Relaxed structures: SrAu2P

In SrAu2P, one P atom in 9 was replaced by Se or Te. All runs used one cell of 36 atoms, in which the atoms and the lattice relaxed.

SrAu2P (I-4m2), relaxed in r2SCAN (VASP):
{"group": "I-4m2", "cell": {"a": 4.378, "c": 9.618}, "sites": [["Au", "4e", 0, 0, 0.3531], ["P", "2d", 0, 0.5, 0.75], ["Sr", "2a", 0, 0, 0]]}

SrAu2P (I-4m2), relaxed in SG4 (VASP):
{"group": "I-4m2", "cell": {"a": 4.347, "c": 9.461}, "sites": [["Au", "4e", 0, 0, 0.3521], ["P", "2d", 0, 0.5, 0.75], ["Sr", "2a", 0, 0, 0]]}

Se substituting for P in SrAu2P (I-4m2), 1 in 9, relaxed in r2SCAN (VASP):
{"group": "I-4m2", "cell": {"a": 13.182, "c": 9.748}, "sites": [["Au", "4e", 0, 0, 0.3568], ["Au", "8i", 0, 0.3123, 0.3681], ["Au", "8i", 0, 0.3335, 0.6448], ["Au", "16j", 0.1686, 0.1708, 0.8523], ["P", "8h", 0.1653, 0.3347, 0.75], ["P", "8i", 0, 0.1634, 0.2267], ["Se", "2c", 0, 0.5, 0.25], ["Sr", "2a", 0, 0, 0], ["Sr", "8g", 0.1623, 0.1623, 0.5], ["Sr", "8i", 0, 0.3396, 0.0021]]}

Se substituting for P in SrAu2P (I-4m2), 1 in 9, relaxed in PBEsol (VASP):
{"group": "I-4m2", "cell": {"a": 13.078, "c": 9.596}, "sites": [["Au", "4e", 0, 0, 0.3548], ["Au", "8i", 0, 0.3158, 0.3652], ["Au", "8i", 0, 0.3332, 0.6463], ["Au", "16j", 0.1683, 0.17, 0.8532], ["P", "8h", 0.1655, 0.3345, 0.75], ["P", "8i", 0, 0.1631, 0.2318], ["Se", "2c", 0, 0.5, 0.25], ["Sr", "2a", 0, 0, 0], ["Sr", "8g", 0.1631, 0.1631, 0.5], ["Sr", "8i", 0, 0.3375, 0.0015]]}

Se substituting for P in SrAu2P (I-4m2), 1 in 9, relaxed in SG4 (VASP):
{"group": "I-4m2", "cell": {"a": 13.071, "c": 9.567}, "sites": [["Au", "4e", 0, 0, 0.3539], ["Au", "8i", 0, 0.3166, 0.3641], ["Au", "8i", 0, 0.333, 0.6468], ["Au", "16j", 0.1683, 0.1698, 0.8525], ["P", "8h", 0.1655, 0.3345, 0.75], ["P", "8i", 0, 0.1632, 0.2326], ["Se", "2c", 0, 0.5, 0.25], ["Sr", "2a", 0, 0, 0], ["Sr", "8g", 0.1632, 0.1632, 0.5], ["Sr", "8i", 0, 0.3371, 0.0013]]}

Te substituting for P in SrAu2P (I-4m2), 1 in 9, relaxed in r2SCAN (VASP):
{"group": "I-4m2", "cell": {"a": 13.212, "c": 9.811}, "sites": [["Au", "4e", 0, 0, 0.3577], ["Au", "8i", 0, 0.3102, 0.3704], ["Au", "8i", 0, 0.3315, 0.6456], ["Au", "16j", 0.169, 0.1702, 0.8523], ["P", "8h", 0.1657, 0.3343, 0.75], ["P", "8i", 0, 0.1625, 0.2281], ["Sr", "2a", 0, 0, 0], ["Sr", "8g", 0.1622, 0.1622, 0.5], ["Sr", "8i", 0, 0.3341, 0.9942], ["Te", "2c", 0, 0.5, 0.25]]}

Te substituting for P in SrAu2P (I-4m2), 1 in 9, relaxed in PBEsol (VASP):
{"group": "I-4m2", "cell": {"a": 13.116, "c": 9.655}, "sites": [["Au", "4e", 0, 0, 0.3558], ["Au", "8i", 0, 0.3123, 0.3686], ["Au", "8i", 0, 0.3315, 0.6475], ["Au", "16j", 0.1688, 0.1695, 0.8532], ["P", "8h", 0.1659, 0.3341, 0.75], ["P", "8i", 0, 0.162, 0.2322], ["Sr", "2a", 0, 0, 0], ["Sr", "8g", 0.1629, 0.1629, 0.5], ["Sr", "8i", 0, 0.3326, 0.9948], ["Te", "2c", 0, 0.5, 0.25]]}

Te substituting for P in SrAu2P (I-4m2), 1 in 9, relaxed in SG4 (VASP):
{"group": "I-4m2", "cell": {"a": 13.113, "c": 9.625}, "sites": [["Au", "4e", 0, 0, 0.3549], ["Au", "8i", 0, 0.3129, 0.3674], ["Au", "8i", 0, 0.3313, 0.6478], ["Au", "16j", 0.1688, 0.1694, 0.8525], ["P", "8h", 0.1658, 0.3342, 0.75], ["P", "8i", 0, 0.1619, 0.2327], ["Sr", "2a", 0, 0, 0], ["Sr", "8g", 0.163, 0.163, 0.5], ["Sr", "8i", 0, 0.3323, 0.995], ["Te", "2c", 0, 0.5, 0.25]]}
